Relaxed structures: Sr2Ag3ZnAl4

In Sr2Ag3ZnAl4, one Ag atom in 9 (4-fold site) was replaced by Mg or In. All runs used one cell of 30 atoms, in which the atoms and the lattice relaxed.

Sr2Ag3ZnAl4 (C222), relaxed in N12 (VASP):
{"group": "C222", "cell": {"a": 6.201, "b": 6.218, "c": 10.919}, "sites": [["Ag", "2a", 0, 0, 0], ["Ag", "4k", 0.25, 0.25, 0.3654], ["Al", "2c", 0, 0.5, 0.5], ["Al", "2d", 0, 0, 0.5], ["Al", "4k", 0.25, 0.25, 0.1278], ["Sr", "4k", 0.25, 0.25, 0.7529], ["Zn", "2b", 0, 0.5, 0]]}

Sr2Ag3ZnAl4 (C222), relaxed in r2SCAN+SOC (our DFT code):
{"group": "C222", "cell": {"a": 6.289, "b": 6.308, "c": 10.934}, "sites": [["Ag", "2a", 0, 0, 0], ["Ag", "4k", 0.25, 0.25, 0.3676], ["Al", "2c", 0, 0.5, 0.5], ["Al", "2d", 0, 0, 0.5], ["Al", "4k", 0.25, 0.25, 0.1256], ["Sr", "4k", 0.25, 0.25, 0.7533], ["Zn", "2b", 0, 0.5, 0]]}

Sr2Ag3ZnAl4 (C222), relaxed in AM05 (SIESTA):
{"group": "C222", "cell": {"a": 6.209, "b": 6.221, "c": 10.94}, "sites": [["Ag", "2a", 0, 0, 0], ["Ag", "4k", 0.25, 0.25, 0.3655], ["Al", "2c", 0, 0.5, 0.5], ["Al", "2d", 0, 0, 0.5], ["Al", "4k", 0.25, 0.25, 0.1271], ["Sr", "4k", 0.25, 0.25, 0.7532], ["Zn", "2b", 0, 0.5, 0]]}

Mg substituting for Ag (4-fold site) in Sr2Ag3ZnAl4 (C222), 1 in 9, relaxed in r2SCAN (our DFT code):
{"group": "C222", "cell": {"a": 6.299, "b": 18.954, "c": 11.022}, "sites": [["Ag", "4g", 0, 0.3372, 0], ["Ag", "4k", 0.25, 0.25, 0.3588], ["Ag", "8l", 0.2481, 0.4142, 0.6247], ["Al", "2c", 0, 0.5, 0.5], ["Al", "2d", 0, 0, 0.5], ["Al", "4h", 0, 0.1718, 0.5], ["Al", "4h", 0, 0.328, 0.5], ["Al", "4k", 0.25, 0.25, 0.1159], ["Al", "8l", 0.2377, 0.4153, 0.8624], ["Mg", "2a", 0, 0, 0], ["Sr", "4k", 0.25, 0.25, 0.7582], ["Sr", "8l", 0.2461, 0.084, 0.2527], ["Zn", "2b", 0, 0.5, 0], ["Zn", "4g", 0, 0.1589, 0]]}

Mg substituting for Ag (4-fold site) in Sr2Ag3ZnAl4 (C222), 1 in 9, relaxed in PBEsol (our DFT code):
{"group": "C222", "cell": {"a": 6.25, "b": 18.756, "c": 10.938}, "sites": [["Ag", "4g", 0, 0.3354, 0], ["Ag", "4k", 0.25, 0.25, 0.3608], ["Ag", "8l", 0.2483, 0.4147, 0.6261], ["Al", "2c", 0, 0.5, 0.5], ["Al", "2d", 0, 0, 0.5], ["Al", "4h", 0, 0.1706, 0.5], ["Al", "4h", 0, 0.3293, 0.5], ["Al", "4k", 0.25, 0.25, 0.1203], ["Al", "8l", 0.2361, 0.4146, 0.8622], ["Mg", "2a", 0, 0, 0], ["Sr", "4k", 0.25, 0.25, 0.7562], ["Sr", "8l", 0.2456, 0.0838, 0.2524], ["Zn", "2b", 0, 0.5, 0], ["Zn", "4g", 0, 0.1604, 0]]}

Mg substituting for Ag (4-fold site) in Sr2Ag3ZnAl4 (C222), 1 in 9, relaxed in N12 (VASP):
{"group": "C222", "cell": {"a": 6.196, "b": 18.746, "c": 10.969}, "sites": [["Ag", "4g", 0, 0.3404, 0], ["Ag", "4k", 0.25, 0.25, 0.3504], ["Ag", "8l", 0.2484, 0.4127, 0.6239], ["Al", "2c", 0, 0.5, 0.5], ["Al", "2d", 0, 0, 0.5], ["Al", "4h", 0, 0.1744, 0.5], ["Al", "4h", 0, 0.3253, 0.5], ["Al", "4k", 0.25, 0.25, 0.1116], ["Al", "8l", 0.2397, 0.4171, 0.8587], ["Mg", "2a", 0, 0, 0], ["Sr", "4k", 0.25, 0.25, 0.7611], ["Sr", "8l", 0.2464, 0.0836, 0.255], ["Zn", "2b", 0, 0.5, 0], ["Zn", "4g", 0, 0.157, 0]]}

Mg substituting for Ag (4-fold site) in Sr2Ag3ZnAl4 (C222), 1 in 9, relaxed in r2SCAN+SOC (our DFT code):
{"group": "C222", "cell": {"a": 6.297, "b": 18.959, "c": 11.015}, "sites": [["Ag", "4g", 0, 0.3373, 0], ["Ag", "4k", 0.25, 0.25, 0.3589], ["Ag", "8l", 0.2481, 0.4142, 0.6246], ["Al", "2c", 0, 0.5, 0.5], ["Al", "2d", 0, 0, 0.5], ["Al", "4h", 0, 0.1718, 0.5], ["Al", "4h", 0, 0.328, 0.5], ["Al", "4k", 0.25, 0.25, 0.1157], ["Al", "8l", 0.2377, 0.4154, 0.8623], ["Mg", "2a", 0, 0, 0], ["Sr", "4k", 0.25, 0.25, 0.7582], ["Sr", "8l", 0.2461, 0.084, 0.2528], ["Zn", "2b", 0, 0.5, 0], ["Zn", "4g", 0, 0.1588, 0]]}

Mg substituting for Ag (4-fold site) in Sr2Ag3ZnAl4 (C222), 1 in 9, relaxed in HSE06 (our DFT code):
{"group": "C222", "cell": {"a": 6.315, "b": 19.115, "c": 11.075}, "sites": [["Ag", "4g", 0, 0.3397, 0], ["Ag", "4k", 0.25, 0.25, 0.3544], ["Ag", "8l", 0.248, 0.413, 0.6218], ["Al", "2c", 0, 0.5, 0.5], ["Al", "2d", 0, 0, 0.5], ["Al", "4h", 0, 0.174, 0.5], ["Al", "4h", 0, 0.3257, 0.5], ["Al", "4k", 0.25, 0.25, 0.1121], ["Al", "8l", 0.2388, 0.4163, 0.8592], ["Mg", "2a", 0, 0, 0], ["Sr", "4k", 0.25, 0.25, 0.7605], ["Sr", "8l", 0.2462, 0.0839, 0.2542], ["Zn", "2b", 0, 0.5, 0], ["Zn", "4g", 0, 0.1569, 0]]}

Mg substituting for Ag (4-fold site) in Sr2Ag3ZnAl4 (C222), 1 in 9, relaxed in AM05 (SIESTA):
{"group": "C222", "cell": {"a": 6.222, "b": 18.699, "c": 11.021}, "sites": [["Ag", "4g", 0, 0.3351, 0], ["Ag", "4k", 0.25, 0.25, 0.3594], ["Ag", "8l", 0.2485, 0.4148, 0.6282], ["Al", "2c", 0, 0.5, 0.5], ["Al", "2d", 0, 0, 0.5], ["Al", "4h", 0, 0.1704, 0.5], ["Al", "4h", 0, 0.3294, 0.5], ["Al", "4k", 0.25, 0.25, 0.121], ["Al", "8l", 0.2363, 0.4146, 0.8631], ["Mg", "2a", 0, 0, 0], ["Sr", "4k", 0.25, 0.25, 0.7562], ["Sr", "8l", 0.2457, 0.0836, 0.2522], ["Zn", "2b", 0, 0.5, 0], ["Zn", "4g", 0, 0.161, 0]]}

In substituting for Ag (4-fold site) in Sr2Ag3ZnAl4 (C222), 1 in 9, relaxed in r2SCAN (our DFT code):
{"group": "C222", "cell": {"a": 6.287, "b": 18.991, "c": 11.011}, "sites": [["Ag", "4g", 0, 0.3379, 0], ["Ag", "4k", 0.25, 0.25, 0.3601], ["Ag", "8l", 0.2491, 0.4145, 0.6251], ["Al", "2c", 0, 0.5, 0.5], ["Al", "2d", 0, 0, 0.5], ["Al", "4h", 0, 0.1713, 0.5], ["Al", "4h", 0, 0.3286, 0.5], ["Al", "4k", 0.25, 0.25, 0.1187], ["Al", "8l", 0.2403, 0.4152, 0.8621], ["In", "2a", 0, 0, 0], ["Sr", "4k", 0.25, 0.25, 0.7574], ["Sr", "8l", 0.2461, 0.0836, 0.252], ["Zn", "2b", 0, 0.5, 0], ["Zn", "4g", 0, 0.1627, 0]]}

In substituting for Ag (4-fold site) in Sr2Ag3ZnAl4 (C222), 1 in 9, relaxed in PBEsol (our DFT code):
{"group": "C222", "cell": {"a": 6.238, "b": 18.812, "c": 10.917}, "sites": [["Ag", "4g", 0, 0.3373, 0], ["Ag", "4k", 0.25, 0.25, 0.3602], ["Ag", "8l", 0.2491, 0.4146, 0.6255], ["Al", "2c", 0, 0.5, 0.5], ["Al", "2d", 0, 0, 0.5], ["Al", "4h", 0, 0.1709, 0.5], ["Al", "4h", 0, 0.3289, 0.5], ["Al", "4k", 0.25, 0.25, 0.1207], ["Al", "8l", 0.239, 0.415, 0.8613], ["In", "2a", 0, 0, 0], ["Sr", "4k", 0.25, 0.25, 0.7566], ["Sr", "8l", 0.2456, 0.0835, 0.2519], ["Zn", "2b", 0, 0.5, 0], ["Zn", "4g", 0, 0.1628, 0]]}

In substituting for Ag (4-fold site) in Sr2Ag3ZnAl4 (C222), 1 in 9, relaxed in N12 (VASP):
{"group": "C222", "cell": {"a": 6.196, "b": 18.708, "c": 10.989}, "sites": [["Ag", "4g", 0, 0.3392, 0], ["Ag", "4k", 0.25, 0.25, 0.3543], ["Ag", "8l", 0.2491, 0.4136, 0.6255], ["Al", "2c", 0, 0.5, 0.5], ["Al", "2d", 0, 0, 0.5], ["Al", "4h", 0, 0.1729, 0.5], ["Al", "4h", 0, 0.327, 0.5], ["Al", "4k", 0.25, 0.25, 0.1176], ["Al", "8l", 0.2398, 0.4159, 0.8592], ["In", "2a", 0, 0, 0], ["Sr", "4k", 0.25, 0.25, 0.7581], ["Sr", "8l", 0.2459, 0.0832, 0.2534], ["Zn", "2b", 0, 0.5, 0], ["Zn", "4g", 0, 0.1614, 0]]}

In substituting for Ag (4-fold site) in Sr2Ag3ZnAl4 (C222), 1 in 9, relaxed in r2SCAN+SOC (our DFT code):
{"group": "C222", "cell": {"a": 6.29, "b": 18.975, "c": 11.006}, "sites": [["Ag", "4g", 0, 0.3378, 0], ["Ag", "4k", 0.25, 0.25, 0.3601], ["Ag", "8l", 0.2491, 0.4145, 0.6251], ["Al", "2c", 0, 0.5, 0.5], ["Al", "2d", 0, 0, 0.5], ["Al", "4h", 0, 0.1713, 0.5], ["Al", "4h", 0, 0.3286, 0.5], ["Al", "4k", 0.25, 0.25, 0.1189], ["Al", "8l", 0.2402, 0.4152, 0.8623], ["In", "2a", 0, 0, 0], ["Sr", "4k", 0.25, 0.25, 0.7571], ["Sr", "8l", 0.2461, 0.0836, 0.2519], ["Zn", "2b", 0, 0.5, 0], ["Zn", "4g", 0, 0.1628, 0]]}

In substituting for Ag (4-fold site) in Sr2Ag3ZnAl4 (C222), 1 in 9, relaxed in HSE06 (our DFT code):
{"group": "C222", "cell": {"a": 6.303, "b": 19.132, "c": 11.068}, "sites": [["Ag", "4g", 0, 0.3405, 0], ["Ag", "4k", 0.25, 0.25, 0.3553], ["Ag", "8l", 0.2492, 0.4134, 0.6224], ["Al", "2c", 0, 0.5, 0.5], ["Al", "2d", 0, 0, 0.5], ["Al", "4h", 0, 0.1737, 0.5], ["Al", "4h", 0, 0.3262, 0.5], ["Al", "4k", 0.25, 0.25, 0.1146], ["Al", "8l", 0.2409, 0.4162, 0.859], ["In", "2a", 0, 0, 0], ["Sr", "4k", 0.25, 0.25, 0.7595], ["Sr", "8l", 0.2461, 0.0836, 0.2537], ["Zn", "2b", 0, 0.5, 0], ["Zn", "4g", 0, 0.1602, 0]]}

In substituting for Ag (4-fold site) in Sr2Ag3ZnAl4 (C222), 1 in 9, relaxed in AM05 (SIESTA):
{"group": "C222", "cell": {"a": 6.218, "b": 18.686, "c": 11.024}, "sites": [["Ag", "4g", 0, 0.3349, 0], ["Ag", "4k", 0.25, 0.25, 0.3617], ["Ag", "8l", 0.2492, 0.4154, 0.6295], ["Al", "2c", 0, 0.5, 0.5], ["Al", "2d", 0, 0, 0.5], ["Al", "4h", 0, 0.1694, 0.5], ["Al", "4h", 0, 0.3305, 0.5], ["Al", "4k", 0.25, 0.25, 0.1249], ["Al", "8l", 0.239, 0.4141, 0.8639], ["In", "2a", 0, 0, 0], ["Sr", "4k", 0.25, 0.25, 0.754], ["Sr", "8l", 0.2462, 0.0832, 0.2507], ["Zn", "2b", 0, 0.5, 0], ["Zn", "4g", 0, 0.1655, 0]]}
